Relaxed structures: YbLa2O4I

Biaxial strain was applied to YbLa2O4I in the (001) plane. Positive strain is tensile. The atoms and the rest of the lattice relaxed, so that the only stress is the imposed one.

YbLa2O4I (P4/mmm), unstable to distortion according to a learned potential, relaxed in HSE06 (VASP):
{"group": "P4/mmm", "cell": {"a": 4.008, "c": 9.703}, "sites": [["I", "1b", 0, 0, 0.5], ["La", "2h", 0.5, 0.5, 0.2448], ["O", "4i", 0, 0.5, 0.1363], ["Yb", "1a", 0, 0, 0]]}

YbLa2O4I (P4/mmm), unstable to distortion according to a learned potential, relaxed in PBEsol (VASP):
{"group": "P4/mmm", "cell": {"a": 3.978, "c": 9.499}, "sites": [["I", "1b", 0, 0, 0.5], ["La", "2h", 0.5, 0.5, 0.2502], ["O", "4i", 0, 0.5, 0.138], ["Yb", "1a", 0, 0, 0]]}

YbLa2O4I (P4/mmm), unstable to distortion according to a learned potential, relaxed in r2SCAN (VASP):
{"group": "P4/mmm", "cell": {"a": 4.012, "c": 9.654}, "sites": [["I", "1b", 0, 0, 0.5], ["La", "2h", 0.5, 0.5, 0.247], ["O", "4i", 0, 0.5, 0.1367], ["Yb", "1a", 0, 0, 0]]}

YbLa2O4I (P4/mmm), +1% biaxial strain in the (001) plane, relaxed in HSE06 (VASP):
{"group": "P4/mmm", "cell": {"a": 4.048, "c": 9.64}, "sites": [["I", "1b", 0, 0, 0.5], ["La", "2h", 0.5, 0.5, 0.244], ["O", "4i", 0, 0.5, 0.137], ["Yb", "1a", 0, 0, 0]]}

YbLa2O4I (P4/mmm), +1% biaxial strain in the (001) plane, relaxed in PBEsol (VASP):
{"group": "P4/mmm", "cell": {"a": 4.018, "c": 9.426}, "sites": [["I", "1b", 0, 0, 0.5], ["La", "2h", 0.5, 0.5, 0.2497], ["O", "4i", 0, 0.5, 0.1387], ["Yb", "1a", 0, 0, 0]]}

YbLa2O4I (P4/mmm), +1% biaxial strain in the (001) plane, relaxed in r2SCAN (VASP):
{"group": "P4/mmm", "cell": {"a": 4.052, "c": 9.585}, "sites": [["I", "1b", 0, 0, 0.5], ["La", "2h", 0.5, 0.5, 0.2464], ["O", "4i", 0, 0.5, 0.1374], ["Yb", "1a", 0, 0, 0]]}

YbLa2O4I (P4/mmm), +2% biaxial strain in the (001) plane, relaxed in HSE06 (VASP):
{"group": "P4/mmm", "cell": {"a": 4.089, "c": 9.581}, "sites": [["I", "1b", 0, 0, 0.5], ["La", "2h", 0.5, 0.5, 0.2432], ["O", "4i", 0, 0.5, 0.1376], ["Yb", "1a", 0, 0, 0]]}

YbLa2O4I (P4/mmm), +2% biaxial strain in the (001) plane, relaxed in PBEsol (VASP):
{"group": "P4/mmm", "cell": {"a": 4.058, "c": 9.356}, "sites": [["I", "1b", 0, 0, 0.5], ["La", "2h", 0.5, 0.5, 0.249], ["O", "4i", 0, 0.5, 0.1395], ["Yb", "1a", 0, 0, 0]]}

YbLa2O4I (P4/mmm), +2% biaxial strain in the (001) plane, relaxed in r2SCAN (VASP):
{"group": "P4/mmm", "cell": {"a": 4.093, "c": 9.521}, "sites": [["I", "1b", 0, 0, 0.5], ["La", "2h", 0.5, 0.5, 0.2456], ["O", "4i", 0, 0.5, 0.1381], ["Yb", "1a", 0, 0, 0]]}

YbLa2O4I (P4/mmm), +3% biaxial strain in the (001) plane, relaxed in HSE06 (VASP):
{"group": "P4/mmm", "cell": {"a": 4.129, "c": 9.525}, "sites": [["I", "1b", 0, 0, 0.5], ["La", "2h", 0.5, 0.5, 0.2423], ["O", "4i", 0, 0.5, 0.1383], ["Yb", "1a", 0, 0, 0]]}

YbLa2O4I (P4/mmm), +3% biaxial strain in the (001) plane, relaxed in PBEsol (VASP):
{"group": "P4/mmm", "cell": {"a": 4.098, "c": 9.292}, "sites": [["I", "1b", 0, 0, 0.5], ["La", "2h", 0.5, 0.5, 0.2482], ["O", "4i", 0, 0.5, 0.1402], ["Yb", "1a", 0, 0, 0]]}

YbLa2O4I (P4/mmm), +3% biaxial strain in the (001) plane, relaxed in r2SCAN (VASP):
{"group": "P4/mmm", "cell": {"a": 4.133, "c": 9.46}, "sites": [["I", "1b", 0, 0, 0.5], ["La", "2h", 0.5, 0.5, 0.2448], ["O", "4i", 0, 0.5, 0.1388], ["Yb", "1a", 0, 0, 0]]}

YbLa2O4I (P4/mmm), +3% biaxial strain in the (001) plane, other dimensions held, relaxed in HSE06 (VASP):
{"group": "P4/mmm", "cell": {"a": 4.129, "c": 9.697}, "sites": [["I", "1b", 0, 0, 0.5], ["La", "2h", 0.5, 0.5, 0.2392], ["O", "4i", 0, 0.5, 0.1364], ["Yb", "1a", 0, 0, 0]]}

YbLa2O4I (P4/mmm), +3% biaxial strain in the (001) plane, other dimensions held, relaxed in PBEsol (VASP):
{"group": "P4/mmm", "cell": {"a": 4.098, "c": 9.489}, "sites": [["I", "1b", 0, 0, 0.5], ["La", "2h", 0.5, 0.5, 0.2446], ["O", "4i", 0, 0.5, 0.138], ["Yb", "1a", 0, 0, 0]]}

YbLa2O4I (P4/mmm), +3% biaxial strain in the (001) plane, other dimensions held, relaxed in r2SCAN (VASP):
{"group": "P4/mmm", "cell": {"a": 4.133, "c": 9.654}, "sites": [["I", "1b", 0, 0, 0.5], ["La", "2h", 0.5, 0.5, 0.2413], ["O", "4i", 0, 0.5, 0.1367], ["Yb", "1a", 0, 0, 0]]}
